Relaxed structures: GdRuPdSi2

One point defect at a time was put into GdRuPdSi2: Si vacancy; Pd-on-Si antisite; Si-on-Pd antisite. The perfect cell has 25 atoms. Its lattice was held, and the atoms relaxed.

A neutral Si vacancy in GdRuPdSi2 (I-4m2), 25-atom cell, spin-polarized, relaxed in PBE:
24
Lattice="-6.1339 -2.0446 -5.0697 2.0446 -6.1339 5.0697 -6.1339 -2.0446 5.0697" pbc="T T T"
Ru -4.113 -2.061 -2.615
Pd -6.136 -4.119 -2.503
Si -6.1 -2.041 -1.246
Gd -8.179 -4.089 0.013
Gd -4.092 -4.055 0.017
Si -10.217 -6.156 1.245
Si -6.148 -6.136 1.25
Si -2.03 -6.132 1.25
Si -2.045 -2.045 1.275
Ru -6.116 -8.17 2.55
Pd -8.177 -6.075 2.539
Pd -4.089 -6.134 2.522
Ru -6.111 -4.073 2.455
Ru -2.062 -4.098 2.55
Pd -4.087 -2.015 2.566
Si -8.178 -8.121 3.824
Si -4.123 -4.093 3.824
Si -0.001 -4.147 3.824
Gd -2.016 -6.162 5.053
Gd -6.162 -6.106 5.053
Gd -6.131 -2.079 5.086
Si -4.096 -8.156 6.315
Pd -6.135 -8.238 7.608
Ru -4.089 -6.134 7.612

A neutral Pd-on-Si antisite in GdRuPdSi2 (I-4m2), 25-atom cell, spin-polarized, relaxed in PBE:
25
Lattice="-6.1339 -2.0446 -5.0697 2.0446 -6.1339 5.0697 -6.1339 -2.0446 5.0697" pbc="T T T"
Ru -4.119 -2.049 -2.647
Pd -6.116 -4.107 -2.486
Pd -2.045 -2.045 -0.901
Gd -8.179 -4.089 -0.017
Gd -4.066 -4.064 -0.001
Gd -0.023 -0.025 -0.001
Si -10.237 -6.157 1.215
Si -6.123 -6.153 1.217
Si -2.056 -6.114 1.217
Si -2.045 -2.045 1.372
Pd -8.176 -6.147 2.432
Ru -6.104 -4.085 2.422
Pd -4.089 -6.134 2.519
Ru -6.116 -8.161 2.583
Ru -2.062 -4.107 2.583
Pd -4.108 -2.027 2.584
Si -4.049 -8.164 3.82
Si -8.194 -8.134 3.814
Si -4.129 -4.104 3.82
Si 0.015 -4.134 3.814
Gd -2.017 -6.161 5.046
Gd -6.162 -6.106 5.046
Si -4.076 -8.156 6.285
Pd -6.137 -8.165 7.502
Ru -4.089 -6.134 7.597

A neutral Si-on-Pd antisite in GdRuPdSi2 (I-4m2), 25-atom cell, spin-polarized, relaxed in PBE:
{"group": "I-4", "cell": {"a": 9.144, "c": 10.139}, "sites": [["Gd", "2d", 0, 0.5, 0.75], ["Gd", "8g", 0.0992, 0.2, 0.249], ["Pd", "8g", 0.1021, 0.6994, 0], ["Ru", "2a", 0, 0, 0], ["Ru", "8g", 0.097, 0.7052, 0.4996], ["Si", "2b", 0, 0, 0.5], ["Si", "4f", 0, 0.5, 0.1287], ["Si", "8g", 0.0998, 0.2019, 0.8731], ["Si", "8g", 0.1007, 0.1999, 0.6338]]}
